Computed properties of Sr2ZrPbO6 (P4/m)

This crystal was modelled from Sr2HfSnO6 (P4/m; itself made from SrHfO3 by substitution) by replacing Hf by Zr, then replacing Sn by Pb.

How was it computed?
PBEsol: plane-wave DFT (VASP), gave the structure
HSE06@PBE: hybrid DFT (GPAW), at the PBEsol geometry
MACE-MPA-0: machine-learned potential, relaxed for itself

Computing times, on virtual CPUs of a shared server
Method | k-points | One run
PBEsol (VASP) | 6×6×8 | not given
mBJ (VASP) | 6×6×8 | not given
HSE06@PBE (GPAW) | 3×3×5 | 5.2 min on 4 CPUs
MACE-MPA-0 | n/a | under 1 s on 1 CPU
One run is the wall time to compute the 10-atom cell from scratch, at fixed geometry with those k-points, plus any analysis of its bands, orbitals and charges, which differs between methods.

A machine-learned potential finds that this structure, once disturbed, distorts and gains at least 33 meV per atom. The HSE06@PBE k-mesh misses a band edge, which was reached by a step of 0.79 eV along the PBEsol bands. Spin-orbit coupling is left out of the properties listed below, though the crystal holds Pb.

Where are the atoms?
The crystal is tetragonal (P4/m). Its primitive cell in POSCAR format:
Sr2ZrPbO6
1.0
-4.0955 0 -4.0955
4.0955 0 -4.0955
0 -4.2399 0
O Sr Pb Zr
6 2 1 1
Direct
0.6809 0.1915 0.5
0.8085 0.6809 0.5
0 0 0
0.5 0.5 0
0.1915 0.3191 0.5
0.3191 0.8085 0.5
0 0.5 0
0.5 0 0
0 0 0.5
0.5 0.5 0.5

What does the calculation predict?
Band gap (eV): PBEsol gives 1.47, HSE06@PBE gives 3.00
Formation energy (eV/atom): PBEsol gives −2.591, MACE-MPA-0 gives −2.610
Volume per atom (Å³): PBEsol gives 14.22, MACE-MPA-0 gives 14.89
Bulk modulus (GPa): MACE-MPA-0 gives 126
Harmonic-mean electron mass (m_e): PBEsol gives 0.330
Harmonic-mean hole mass (m_e): PBEsol gives 1.15

In PBEsol the gap is indirect; the valence edge is mainly O p; the conduction edge is mainly Pb s, O p and Zr d.

What is known of its stability?
At 0 K, MACE-MPA-0 finds it unstable, with imaginary vibration at the zone centre (down to 51i cm⁻¹).